Relaxed structures: Y5Ir2Ga

In Y5Ir2Ga, one Ga atom in 4 was replaced by Zn, Sn or Hg. All runs used one cell of 32 atoms, in which the atoms and the lattice relaxed.

Y5Ir2Ga (Fmmm), relaxed in r2SCAN:
{"group": "Fmmm", "cell": {"a": 10.862, "b": 10.866, "c": 13.325}, "sites": [["Ga", "8f", 0.25, 0.25, 0.25], ["Ir", "8g", 0.1379, 0, 0], ["Ir", "8h", 0, 0.1378, 0.5], ["Y", "8e", 0.25, 0.25, 0], ["Y", "16m", 0, 0.162, 0.1379], ["Y", "16n", 0.1618, 0, 0.3621]]}

Y5Ir2Ga (Fmmm), relaxed in PBEsol:
{"group": "Fmmm", "cell": {"a": 10.767, "b": 10.767, "c": 13.088}, "sites": [["Ga", "8f", 0.25, 0.25, 0.25], ["Ir", "8g", 0.1372, 0, 0], ["Ir", "8h", 0, 0.137, 0.5], ["Y", "8e", 0.25, 0.25, 0], ["Y", "16m", 0, 0.1622, 0.1385], ["Y", "16n", 0.162, 0, 0.3614]]}

Y5Ir2Ga (Fmmm), relaxed in HISS:
{"group": "Fmmm", "cell": {"a": 10.828, "b": 10.833, "c": 13.471}, "sites": [["Ga", "8f", 0.25, 0.25, 0.25], ["Ir", "8g", 0.1364, 0, 0.5], ["Ir", "8h", 0, 0.1363, 0], ["Y", "8e", 0.25, 0.25, 0], ["Y", "16m", 0, 0.1623, 0.3627], ["Y", "16n", 0.1626, 0, 0.1373]]}

Y5Ir2Ga (Fmmm), relaxed in HSE06:
{"group": "Fmmm", "cell": {"a": 10.86, "b": 10.862, "c": 13.391}, "sites": [["Ga", "8f", 0.25, 0.25, 0.25], ["Ir", "8g", 0.1376, 0, 0.5], ["Ir", "8h", 0, 0.1376, 0], ["Y", "8e", 0.25, 0.25, 0], ["Y", "16m", 0, 0.1617, 0.363], ["Y", "16n", 0.1619, 0, 0.137]]}

Zn substituting for Ga in Y5Ir2Ga (Fmmm), 1 in 4, relaxed in r2SCAN:
{"group": "C222", "cell": {"a": 10.867, "b": 13.335, "c": 10.873}, "sites": [["Ga", "2b", 0, 0.5, 0], ["Ga", "2c", 0, 0.5, 0.5], ["Ga", "2d", 0, 0, 0.5], ["Ir", "4k", 0.25, 0.25, 0.1116], ["Ir", "4k", 0.25, 0.25, 0.3875], ["Ir", "8l", 0.1117, 0.2499, 0.7514], ["Y", "4g", 0, 0.2508, 0], ["Y", "4h", 0, 0.253, 0.5], ["Y", "8l", 0.0878, 0.1128, 0.2525], ["Y", "8l", 0.0885, 0.3878, 0.2498], ["Y", "8l", 0.2481, 0.3874, 0.912], ["Y", "8l", 0.2492, 0.1128, 0.5881], ["Zn", "2a", 0, 0, 0]]}

Zn substituting for Ga in Y5Ir2Ga (Fmmm), 1 in 4, relaxed in PBEsol:
{"group": "C222", "cell": {"a": 10.774, "b": 13.08, "c": 10.779}, "sites": [["Ga", "2b", 0, 0.5, 0], ["Ga", "2c", 0, 0.5, 0.5], ["Ga", "2d", 0, 0, 0.5], ["Ir", "4k", 0.25, 0.25, 0.1124], ["Ir", "4k", 0.25, 0.25, 0.3868], ["Ir", "8l", 0.1124, 0.2496, 0.7513], ["Y", "4g", 0, 0.2507, 0], ["Y", "4h", 0, 0.2517, 0.5], ["Y", "8l", 0.088, 0.3884, 0.25], ["Y", "8l", 0.088, 0.1118, 0.2521], ["Y", "8l", 0.2481, 0.3883, 0.912], ["Y", "8l", 0.2498, 0.1119, 0.5878], ["Zn", "2a", 0, 0, 0]]}

Zn substituting for Ga in Y5Ir2Ga (Fmmm), 1 in 4, relaxed in HISS:
{"group": "C222", "cell": {"a": 10.835, "b": 13.519, "c": 10.833}, "sites": [["Ga", "2b", 0, 0.5, 0], ["Ga", "2c", 0, 0.5, 0.5], ["Ga", "2d", 0, 0, 0.5], ["Ir", "4k", 0.25, 0.25, 0.1121], ["Ir", "4k", 0.25, 0.25, 0.3857], ["Ir", "8l", 0.113, 0.2499, 0.7519], ["Y", "4g", 0, 0.2502, 0], ["Y", "4h", 0, 0.2543, 0.5], ["Y", "8l", 0.0874, 0.1138, 0.2536], ["Y", "8l", 0.0879, 0.387, 0.2495], ["Y", "8l", 0.2469, 0.3867, 0.9123], ["Y", "8l", 0.2488, 0.1137, 0.5873], ["Zn", "2a", 0, 0, 0]]}

Zn substituting for Ga in Y5Ir2Ga (Fmmm), 1 in 4, relaxed in HSE06:
{"group": "C222", "cell": {"a": 10.861, "b": 13.434, "c": 10.865}, "sites": [["Ga", "2b", 0, 0.5, 0], ["Ga", "2c", 0, 0.5, 0.5], ["Ga", "2d", 0, 0, 0.5], ["Ir", "4k", 0.25, 0.25, 0.1114], ["Ir", "4k", 0.25, 0.25, 0.387], ["Ir", "8l", 0.1119, 0.2497, 0.7519], ["Y", "4g", 0, 0.2505, 0], ["Y", "4h", 0, 0.2539, 0.5], ["Y", "8l", 0.0881, 0.1139, 0.2535], ["Y", "8l", 0.0882, 0.3867, 0.2497], ["Y", "8l", 0.247, 0.3864, 0.9118], ["Y", "8l", 0.2491, 0.1139, 0.588], ["Zn", "2a", 0, 0, 0]]}

Sn substituting for Ga in Y5Ir2Ga (Fmmm), 1 in 4, relaxed in r2SCAN:
{"group": "C222", "cell": {"a": 10.899, "b": 13.364, "c": 10.903}, "sites": [["Ga", "2b", 0, 0.5, 0], ["Ga", "2c", 0, 0.5, 0.5], ["Ga", "2d", 0, 0, 0.5], ["Ir", "4k", 0.25, 0.25, 0.1118], ["Ir", "4k", 0.25, 0.25, 0.3884], ["Ir", "8l", 0.1115, 0.2501, 0.7485], ["Sn", "2a", 0, 0, 0], ["Y", "4g", 0, 0.2509, 0], ["Y", "4h", 0, 0.2518, 0.5], ["Y", "8l", 0.0884, 0.3878, 0.2496], ["Y", "8l", 0.09, 0.1139, 0.2522], ["Y", "8l", 0.2479, 0.3861, 0.91], ["Y", "8l", 0.2495, 0.1124, 0.5881]]}

Sn substituting for Ga in Y5Ir2Ga (Fmmm), 1 in 4, relaxed in PBEsol:
{"group": "C222", "cell": {"a": 10.788, "b": 13.161, "c": 10.792}, "sites": [["Ga", "2b", 0, 0.5, 0], ["Ga", "2c", 0, 0.5, 0.5], ["Ga", "2d", 0, 0, 0.5], ["Ir", "4k", 0.25, 0.25, 0.1128], ["Ir", "4k", 0.25, 0.25, 0.3875], ["Ir", "8l", 0.1125, 0.2502, 0.7484], ["Sn", "2a", 0, 0, 0], ["Y", "4g", 0, 0.2505, 0], ["Y", "4h", 0, 0.2517, 0.5], ["Y", "8l", 0.088, 0.3884, 0.2496], ["Y", "8l", 0.0894, 0.1131, 0.2523], ["Y", "8l", 0.2478, 0.3868, 0.9107], ["Y", "8l", 0.2495, 0.1117, 0.5878]]}

Sn substituting for Ga in Y5Ir2Ga (Fmmm), 1 in 4, relaxed in HISS:
{"group": "C222", "cell": {"a": 10.886, "b": 13.453, "c": 10.88}, "sites": [["Ga", "2b", 0, 0.5, 0], ["Ga", "2c", 0, 0.5, 0.5], ["Ga", "2d", 0, 0, 0.5], ["Ir", "4k", 0.25, 0.25, 0.1132], ["Ir", "4k", 0.25, 0.25, 0.3877], ["Ir", "8l", 0.1129, 0.2501, 0.7484], ["Sn", "2a", 0, 0, 0], ["Y", "4g", 0, 0.2509, 0], ["Y", "4h", 0, 0.2519, 0.5], ["Y", "8l", 0.0883, 0.3872, 0.2493], ["Y", "8l", 0.0897, 0.1145, 0.2516], ["Y", "8l", 0.2484, 0.3856, 0.9105], ["Y", "8l", 0.2493, 0.1128, 0.588]]}

Sn substituting for Ga in Y5Ir2Ga (Fmmm), 1 in 4, relaxed in HSE06:
{"group": "C222", "cell": {"a": 10.896, "b": 13.414, "c": 10.897}, "sites": [["Ga", "2b", 0, 0.5, 0], ["Ga", "2c", 0, 0.5, 0.5], ["Ga", "2d", 0, 0, 0.5], ["Ir", "4k", 0.25, 0.25, 0.1122], ["Ir", "4k", 0.25, 0.25, 0.3882], ["Ir", "8l", 0.1119, 0.2501, 0.7483], ["Sn", "2a", 0, 0, 0], ["Y", "4g", 0, 0.2507, 0], ["Y", "4h", 0, 0.2515, 0.5], ["Y", "8l", 0.0885, 0.3869, 0.2493], ["Y", "8l", 0.0901, 0.1145, 0.2515], ["Y", "8l", 0.2483, 0.3854, 0.91], ["Y", "8l", 0.2495, 0.1131, 0.5883]]}

Hg substituting for Ga in Y5Ir2Ga (Fmmm), 1 in 4, relaxed in r2SCAN:
{"group": "C222", "cell": {"a": 10.877, "b": 13.373, "c": 10.884}, "sites": [["Ga", "2b", 0, 0.5, 0], ["Ga", "2c", 0, 0.5, 0.5], ["Ga", "2d", 0, 0, 0.5], ["Hg", "2a", 0, 0, 0], ["Ir", "4k", 0.25, 0.25, 0.1117], ["Ir", "4k", 0.25, 0.25, 0.388], ["Ir", "8l", 0.1116, 0.2502, 0.7509], ["Y", "4g", 0, 0.2523, 0], ["Y", "4h", 0, 0.254, 0.5], ["Y", "8l", 0.0882, 0.114, 0.2535], ["Y", "8l", 0.0885, 0.3879, 0.25], ["Y", "8l", 0.2476, 0.3866, 0.9114], ["Y", "8l", 0.249, 0.1129, 0.588]]}

Hg substituting for Ga in Y5Ir2Ga (Fmmm), 1 in 4, relaxed in PBEsol:
{"group": "C222", "cell": {"a": 10.781, "b": 13.136, "c": 10.785}, "sites": [["Ga", "2b", 0, 0.5, 0], ["Ga", "2c", 0, 0.5, 0.5], ["Ga", "2d", 0, 0, 0.5], ["Hg", "2a", 0, 0, 0], ["Ir", "4k", 0.25, 0.25, 0.1126], ["Ir", "4k", 0.25, 0.25, 0.3874], ["Ir", "8l", 0.1123, 0.25, 0.7508], ["Y", "4g", 0, 0.252, 0], ["Y", "4h", 0, 0.2528, 0.5], ["Y", "8l", 0.0881, 0.3885, 0.2501], ["Y", "8l", 0.0883, 0.113, 0.2533], ["Y", "8l", 0.2475, 0.3873, 0.9116], ["Y", "8l", 0.2495, 0.112, 0.5878]]}

Hg substituting for Ga in Y5Ir2Ga (Fmmm), 1 in 4, relaxed in HISS:
{"group": "C222", "cell": {"a": 10.848, "b": 13.537, "c": 10.846}, "sites": [["Ga", "2b", 0, 0.5, 0], ["Ga", "2c", 0, 0.5, 0.5], ["Ga", "2d", 0, 0, 0.5], ["Hg", "2a", 0, 0, 0], ["Ir", "4k", 0.25, 0.25, 0.1126], ["Ir", "4k", 0.25, 0.25, 0.3865], ["Ir", "8l", 0.1129, 0.2503, 0.751], ["Y", "4g", 0, 0.2514, 0], ["Y", "4h", 0, 0.2548, 0.5], ["Y", "8l", 0.0876, 0.1148, 0.254], ["Y", "8l", 0.088, 0.3872, 0.2497], ["Y", "8l", 0.2469, 0.3859, 0.912], ["Y", "8l", 0.2487, 0.1137, 0.5872]]}

Hg substituting for Ga in Y5Ir2Ga (Fmmm), 1 in 4, relaxed in HSE06:
{"group": "C222", "cell": {"a": 10.869, "b": 13.465, "c": 10.872}, "sites": [["Ga", "2b", 0, 0.5, 0], ["Ga", "2c", 0, 0.5, 0.5], ["Ga", "2d", 0, 0, 0.5], ["Hg", "2a", 0, 0, 0], ["Ir", "4k", 0.25, 0.25, 0.1119], ["Ir", "4k", 0.25, 0.25, 0.3875], ["Ir", "8l", 0.1119, 0.2501, 0.7511], ["Y", "4g", 0, 0.2518, 0], ["Y", "4h", 0, 0.2544, 0.5], ["Y", "8l", 0.0881, 0.1149, 0.2539], ["Y", "8l", 0.0883, 0.3869, 0.2498], ["Y", "8l", 0.247, 0.3857, 0.9116], ["Y", "8l", 0.249, 0.1139, 0.5878]]}
